Relaxed structures: Pt3Cd3In2

A uniaxial stress strained Pt3Cd3In2 along [010]. Positive strain is tensile. Indices refer to the conventional cell of the ordered crystal (Pmm2). The atoms and the rest of the lattice relaxed, so that the only stress is the imposed one.

Pt3Cd3In2 (Pmm2), -0.5% uniaxial strain along [010], relaxed in PBE (VASP):
{"group": "Pmm2", "cell": {"a": 4.852, "b": 6.104, "c": 5.112}, "sites": [["Cd", "1c", 0.5, 0, 0.6727], ["Cd", "2g", 0, 0.2633, 0.8531], ["In", "1a", 0, 0, 0.3274], ["In", "1d", 0.5, 0.5, 0.6257], ["Pt", "1b", 0, 0.5, 0.3574], ["Pt", "2h", 0.5, 0.2463, 0.1553]]}

Pt3Cd3In2 (Pmm2), -1% uniaxial strain along [010], relaxed in PBE (VASP):
{"group": "Pmm2", "cell": {"a": 4.863, "b": 6.073, "c": 5.119}, "sites": [["Cd", "1c", 0.5, 0, 0.6719], ["Cd", "2g", 0, 0.2628, 0.8537], ["In", "1a", 0, 0, 0.3282], ["In", "1d", 0.5, 0.5, 0.6253], ["Pt", "1b", 0, 0.5, 0.358], ["Pt", "2h", 0.5, 0.2466, 0.1546]]}

Pt3Cd3In2 (Pmm2), -1.5% uniaxial strain along [010], relaxed in PBE (VASP):
{"group": "Pmm2", "cell": {"a": 4.875, "b": 6.042, "c": 5.127}, "sites": [["Cd", "1c", 0.5, 0, 0.671], ["Cd", "2g", 0, 0.2624, 0.8545], ["In", "1a", 0, 0, 0.3291], ["In", "1d", 0.5, 0.5, 0.6247], ["Pt", "1b", 0, 0.5, 0.3588], ["Pt", "2h", 0.5, 0.2469, 0.1537]]}

Pt3Cd3In2 (Pmm2), -1.5% uniaxial strain along [010], other dimensions held, relaxed in PBE (VASP):
{"group": "Pmm2", "cell": {"a": 4.84, "b": 6.042, "c": 5.104}, "sites": [["Cd", "1c", 0.5, 0, 0.6714], ["Cd", "2g", 0, 0.262, 0.8528], ["In", "1a", 0, 0, 0.3281], ["In", "1d", 0.5, 0.5, 0.6279], ["Pt", "1b", 0, 0.5, 0.357], ["Pt", "2h", 0.5, 0.2473, 0.155]]}
